Relaxed structures: Zr2TiGeO8

One point defect at a time was put into Zr2TiGeO8: Zr-on-Ti antisite; Zr vacancy; Ti interstitial. The perfect cell has 48 atoms. Its lattice was held, and the atoms relaxed.

Zr2TiGeO8 (C222), relaxed in r2SCAN+D3(BJ):
{"group": "C222", "cell": {"a": 5.449, "b": 10.128, "c": 5.45}, "sites": [["Ge", "2a", 0, 0, 0], ["O", "4g", 0, 0.186, 0], ["O", "4h", 0, 0.3078, 0.5], ["O", "8l", 0.2474, 0.0342, 0.2462], ["Ti", "2c", 0, 0.5, 0.5], ["Zr", "4k", 0.25, 0.25, 0.2493]]}

A neutral Zr-on-Ti antisite in Zr2TiGeO8 (C222), 48-atom cell, relaxed in r2SCAN:
{"group": "F222", "cell": {"a": 10.919, "b": 10.919, "c": 20.314}, "sites": [["Ge", "8e", 0.25, 0, 0], ["Ge", "8g", 0, 0, 0.2524], ["O", "8g", 0, 0, 0.1588], ["O", "8g", 0, 0, 0.3473], ["O", "8h", 0.25, 0.25, 0.1539], ["O", "8h", 0.25, 0.25, 0.648], ["O", "16k", 0.0001, 0.2477, 0.9045], ["O", "16k", 0.1191, 0.1182, 0.7299], ["O", "16k", 0.1241, 0.1236, 0.2332], ["O", "16k", 0.1255, 0.1226, 0.0167], ["O", "16k", 0.1269, 0.123, 0.516], ["O", "16k", 0.2479, 0.0006, 0.0924], ["Ti", "4c", 0.25, 0.25, 0.25], ["Ti", "8f", 0, 0.2438, 0], ["Zr", "4d", 0.25, 0.25, 0.75], ["Zr", "16k", 0.1239, 0.1236, 0.621], ["Zr", "16k", 0.1246, 0.1243, 0.1262]]}

A neutral Zr-on-Ti antisite in Zr2TiGeO8 (C222), 48-atom cell, relaxed in PBEsol:
{"group": "F222", "cell": {"a": 10.897, "b": 10.898, "c": 20.323}, "sites": [["Ge", "8f", 0, 0.2496, 0], ["Ge", "8g", 0, 0, 0.2523], ["O", "8g", 0, 0, 0.1583], ["O", "8g", 0, 0, 0.3475], ["O", "8h", 0.25, 0.25, 0.1483], ["O", "8h", 0.25, 0.25, 0.6539], ["O", "16k", 0.0003, 0.248, 0.9073], ["O", "16k", 0.1188, 0.1196, 0.2706], ["O", "16k", 0.1231, 0.1253, 0.9826], ["O", "16k", 0.1234, 0.1262, 0.4835], ["O", "16k", 0.124, 0.1244, 0.7674], ["O", "16k", 0.2478, 0.0001, 0.0955], ["Ti", "4d", 0.25, 0.25, 0.75], ["Ti", "8e", 0.245, 0, 0], ["Zr", "4c", 0.25, 0.25, 0.25], ["Zr", "16k", 0.124, 0.1239, 0.3788], ["Zr", "16k", 0.1246, 0.1246, 0.874]]}

A neutral Zr-on-Ti antisite in Zr2TiGeO8 (C222), 48-atom cell, relaxed in r2SCAN+D3(BJ):
{"group": "F222", "cell": {"a": 10.899, "b": 10.899, "c": 20.255}, "sites": [["Ge", "8e", 0.2498, 0, 0], ["Ge", "8g", 0, 0, 0.2524], ["O", "8g", 0, 0, 0.1587], ["O", "8g", 0, 0, 0.3474], ["O", "8h", 0.25, 0.25, 0.1538], ["O", "8h", 0.25, 0.25, 0.6479], ["O", "16k", 0.0001, 0.2477, 0.9043], ["O", "16k", 0.1191, 0.1183, 0.7301], ["O", "16k", 0.1241, 0.1236, 0.2334], ["O", "16k", 0.1256, 0.1226, 0.0165], ["O", "16k", 0.1268, 0.123, 0.5158], ["O", "16k", 0.2479, 0.0004, 0.0925], ["Ti", "4c", 0.25, 0.25, 0.25], ["Ti", "8f", 0, 0.244, 0], ["Zr", "4d", 0.25, 0.25, 0.75], ["Zr", "16k", 0.1239, 0.1236, 0.621], ["Zr", "16k", 0.1246, 0.1242, 0.1261]]}

A neutral Zr vacancy in Zr2TiGeO8 (C222), 48-atom cell, spin-polarized, relaxed in r2SCAN:
{"group": "C2", "cell": {"a": 10.919, "b": 10.919, "c": 11.531, "beta": 118.26}, "sites": [["Ge", "4c", 0.0022, 0.5055, 0.2526], ["Ge", "4c", 0.003, 0.003, 0.2526], ["O", "4c", 0.0831, 0.4936, 0.4359], ["O", "4c", 0.09, 0.9992, 0.9328], ["O", "4c", 0.095, 0.4937, 0.9263], ["O", "4c", 0.1017, 0.0093, 0.4385], ["O", "4c", 0.1051, 0.1254, 0.218], ["O", "4c", 0.107, 0.6317, 0.7138], ["O", "4c", 0.1112, 0.1158, 0.7193], ["O", "4c", 0.1195, 0.6211, 0.253], ["O", "4c", 0.1327, 0.8771, 0.2797], ["O", "4c", 0.1336, 0.8787, 0.7698], ["O", "4c", 0.1368, 0.3874, 0.7911], ["O", "4c", 0.1463, 0.3786, 0.2878], ["O", "4c", 0.1482, 0.2596, 0.5664], ["O", "4c", 0.1558, 0.2497, 0.0635], ["O", "4c", 0.1565, 0.7468, 0.0612], ["O", "4c", 0.1601, 0.7455, 0.5512], ["Ti", "4c", 0.2246, 0.7318, 0.2365], ["Ti", "4c", 0.2423, 0.2476, 0.2552], ["Zr", "2a", 0, 0.125, 0], ["Zr", "2b", 0, 0.1305, 0.5], ["Zr", "2b", 0, 0.6276, 0.5], ["Zr", "4c", 0.2435, 0.8685, 0.9996], ["Zr", "4c", 0.2472, 0.3763, 0.5054]]}

A neutral Zr vacancy in Zr2TiGeO8 (C222), 48-atom cell, spin-polarized, relaxed in PBEsol:
{"group": "C2", "cell": {"a": 10.898, "b": 10.897, "c": 11.53, "beta": 118.2}, "sites": [["Ge", "4c", 0.0006, 0.0021, 0.2496], ["Ge", "4c", 0.0041, 0.5042, 0.7552], ["O", "4c", 0.0883, 0.4957, 0.9398], ["O", "4c", 0.0908, 0.0007, 0.4348], ["O", "4c", 0.0961, 0.0056, 0.9364], ["O", "4c", 0.0971, 0.4893, 0.4233], ["O", "4c", 0.106, 0.1264, 0.7175], ["O", "4c", 0.1074, 0.6276, 0.2132], ["O", "4c", 0.11, 0.1222, 0.2188], ["O", "4c", 0.1199, 0.6222, 0.753], ["O", "4c", 0.1364, 0.3845, 0.2845], ["O", "4c", 0.1366, 0.878, 0.7792], ["O", "4c", 0.1381, 0.8768, 0.2791], ["O", "4c", 0.1449, 0.3782, 0.7887], ["O", "4c", 0.1495, 0.2577, 0.0632], ["O", "4c", 0.1553, 0.2499, 0.5623], ["O", "4c", 0.1567, 0.7464, 0.5614], ["O", "4c", 0.157, 0.749, 0.0536], ["Ti", "4c", 0.2273, 0.734, 0.737], ["Ti", "4c", 0.2459, 0.2508, 0.7531], ["Zr", "2a", 0, 0.131, 0], ["Zr", "2a", 0, 0.6279, 0], ["Zr", "2b", 0, 0.1261, 0.5], ["Zr", "4c", 0.2409, 0.8678, 0.4964], ["Zr", "4c", 0.2494, 0.3759, 0.0057]]}

A neutral Zr vacancy in Zr2TiGeO8 (C222), 48-atom cell, spin-polarized, relaxed in r2SCAN+D3(BJ):
{"group": "C2", "cell": {"a": 10.899, "b": 10.899, "c": 11.501, "beta": 118.28}, "sites": [["Ge", "4c", 0.0019, 0.5055, 0.2522], ["Ge", "4c", 0.003, 0.003, 0.2526], ["O", "4c", 0.0824, 0.4932, 0.4357], ["O", "4c", 0.0901, 0.9992, 0.9329], ["O", "4c", 0.0951, 0.4939, 0.9271], ["O", "4c", 0.1022, 0.0096, 0.4388], ["O", "4c", 0.1051, 0.1256, 0.2184], ["O", "4c", 0.1074, 0.6317, 0.7144], ["O", "4c", 0.1116, 0.1158, 0.7198], ["O", "4c", 0.1195, 0.6213, 0.2533], ["O", "4c", 0.1326, 0.8773, 0.2791], ["O", "4c", 0.1332, 0.8787, 0.769], ["O", "4c", 0.1373, 0.387, 0.7916], ["O", "4c", 0.146, 0.3788, 0.2874], ["O", "4c", 0.1479, 0.2601, 0.5669], ["O", "4c", 0.1554, 0.7459, 0.06], ["O", "4c", 0.1557, 0.2498, 0.0634], ["O", "4c", 0.1604, 0.7453, 0.5508], ["Ti", "4c", 0.2244, 0.7319, 0.236], ["Ti", "4c", 0.2422, 0.2477, 0.2553], ["Zr", "2a", 0, 0.125, 0], ["Zr", "2b", 0, 0.1307, 0.5], ["Zr", "2b", 0, 0.6277, 0.5], ["Zr", "4c", 0.243, 0.8681, 0.9992], ["Zr", "4c", 0.247, 0.3765, 0.5055]]}

A neutral Ti interstitial in Zr2TiGeO8 (C222), 48-atom cell, spin-polarized, relaxed in r2SCAN:
49
Lattice="-5.4595 0 -5.4595 5.4595 0 -5.4595 0 -10.1572 5.4595" pbc="T T T"
O -1.168 -0.335 -9.385
Ti 2.549 -0.121 -8.139
O -0.359 -3.134 -7.943
O 1.39 -4.757 -6.862
O 1.054 -0.483 -6.941
Zr 1.144 -2.646 -6.698
O -2.524 -3.167 -5.662
O 0.134 -8.254 -5.6
O 2.832 -3.128 -5.602
O 0.167 -2.253 -4.97
Zr 1.451 -7.635 -4.185
O 1.453 -5.303 -4.193
O -1.347 -4.794 -4.156
O 4.128 -4.662 -4.2
Zr 4.058 -2.518 -4.085
Zr -1.612 -2.753 -3.906
Ti 0.59 -0.834 -3.659
O -1.271 -0.685 -3.404
O 2.397 -1.878 -3.01
O 0.066 -6.98 -2.876
Ti 0.158 -5.052 -2.875
O -3.189 -2.142 -2.863
Ti -2.56 -9.995 -2.772
O -2.656 -7.983 -2.75
O 2.692 -8.302 -2.741
O -0.126 -3.118 -2.542
O 1.074 -0.373 -1.602
Zr 4.105 -7.692 -1.426
Zr -1.3 -7.396 -1.424
O 4.115 -5.499 -1.425
O -1.342 -5.347 -1.407
O 1.469 -4.719 -1.42
Zr 1.371 -2.581 -1.313
O 3.901 -9.814 -1.053
O -1.615 -9.573 -1.137
Ge -0.08 -9.888 -0.272
O 0.269 -8.065 -0.284
Ge 2.827 -5.096 -0.123
Ge -2.647 -5 -0.093
O 2.85 -6.953 -0.042
O -2.606 -6.878 0.055
O 0.099 -1.902 0.115
O -4.018 -9.816 1.189
O 1.443 -5.338 1.248
O 1.704 -9.564 1.282
Zr 1.439 -7.446 1.311
O -0.093 -7.064 2.559
Ti -0.041 -5.082 2.676
Ge -0.012 -10.153 5.427

A neutral Ti interstitial in Zr2TiGeO8 (C222), 48-atom cell, spin-polarized, relaxed in PBEsol:
49
Lattice="-5.4492 0 -5.4485 5.4492 0 -5.4485 0 -10.1613 5.4485" pbc="T T T"
O -1.176 -0.349 -9.356
Ti 2.553 -0.108 -8.119
O -0.352 -3.144 -7.935
O 1.385 -4.744 -6.865
O 1.082 -0.485 -6.918
Zr 1.15 -2.639 -6.7
O -2.499 -3.151 -5.675
O 0.132 -8.252 -5.578
O 2.822 -3.123 -5.591
O 0.165 -2.243 -4.98
Zr 1.448 -7.623 -4.168
O 1.437 -5.339 -4.19
O 4.118 -4.657 -4.185
O -1.36 -4.779 -4.137
Zr 4.046 -2.52 -4.076
Zr -1.605 -2.741 -3.919
Ti 0.591 -0.863 -3.622
O -1.271 -0.664 -3.401
O 2.383 -1.876 -3.011
O 0.075 -6.981 -2.856
Ti 0.13 -5.044 -2.855
O -3.18 -2.117 -2.875
O -2.615 -8.006 -2.772
Ti -2.558 -10.012 -2.75
O 2.691 -8.306 -2.734
O -0.124 -3.086 -2.556
O 1.083 -0.376 -1.606
Zr 4.102 -7.689 -1.422
Zr -1.286 -7.413 -1.421
O 4.121 -5.517 -1.432
O -1.333 -5.357 -1.41
O 1.45 -4.699 -1.419
Zr 1.369 -2.583 -1.31
O 3.879 -9.803 -1.061
O -1.619 -9.574 -1.134
O 0.266 -8.074 -0.264
Ge -0.079 -9.911 -0.247
O 2.828 -6.964 -0.052
Ge 2.823 -5.098 -0.132
Ge -2.653 -5.008 -0.09
O -2.601 -6.895 0.042
O 0.095 -1.911 0.114
O -4 -9.808 1.206
O 1.682 -9.583 1.304
Zr 1.44 -7.463 1.318
O 1.415 -5.362 1.265
O -0.088 -7.07 2.558
Ti -0.026 -5.087 2.657
Ge -0.015 -10.154 5.424

A neutral Ti interstitial in Zr2TiGeO8 (C222), 48-atom cell, spin-polarized, relaxed in r2SCAN+D3(BJ):
49
Lattice="-5.4495 0 -5.4495 5.4495 0 -5.4495 0 -10.1275 5.4495" pbc="T T T"
O -1.153 -0.327 -9.357
Ti 2.54 -0.12 -8.123
O -0.366 -3.126 -7.922
O 1.042 -0.482 -6.932
O 1.388 -4.751 -6.849
Zr 1.14 -2.639 -6.686
O -2.509 -3.157 -5.661
O 0.143 -8.229 -5.599
O 2.833 -3.112 -5.599
O 0.168 -2.246 -4.96
Zr 1.449 -7.61 -4.178
O 1.451 -5.283 -4.185
O 4.123 -4.647 -4.196
O -1.344 -4.78 -4.149
Zr 4.055 -2.507 -4.078
Zr -1.611 -2.739 -3.9
Ti 0.592 -0.828 -3.65
O -1.27 -0.676 -3.399
O 2.393 -1.875 -3.007
O 0.052 -6.962 -2.883
Ti 0.153 -5.037 -2.868
O -3.194 -2.137 -2.867
Ti -2.555 -9.966 -2.762
O 2.669 -8.275 -2.72
O -2.676 -7.961 -2.723
O -0.129 -3.104 -2.536
O 1.071 -0.367 -1.604
Zr 4.097 -7.672 -1.424
Zr -1.3 -7.375 -1.421
O 4.105 -5.485 -1.423
O -1.339 -5.327 -1.408
O 1.464 -4.713 -1.416
Zr 1.372 -2.576 -1.311
O -1.62 -9.549 -1.121
O 3.891 -9.793 -1.044
Ge -0.08 -9.858 -0.269
O 0.278 -8.039 -0.296
Ge 2.825 -5.083 -0.119
Ge -2.641 -4.983 -0.092
O 2.859 -6.937 -0.025
O -2.587 -6.857 0.067
O 0.108 -1.896 0.118
O -4.003 -9.788 1.18
O 1.441 -5.32 1.245
O 1.72 -9.543 1.263
Zr 1.434 -7.427 1.308
O -0.107 -7.05 2.54
Ti -0.041 -5.069 2.669
Ge -0.008 -10.122 5.418
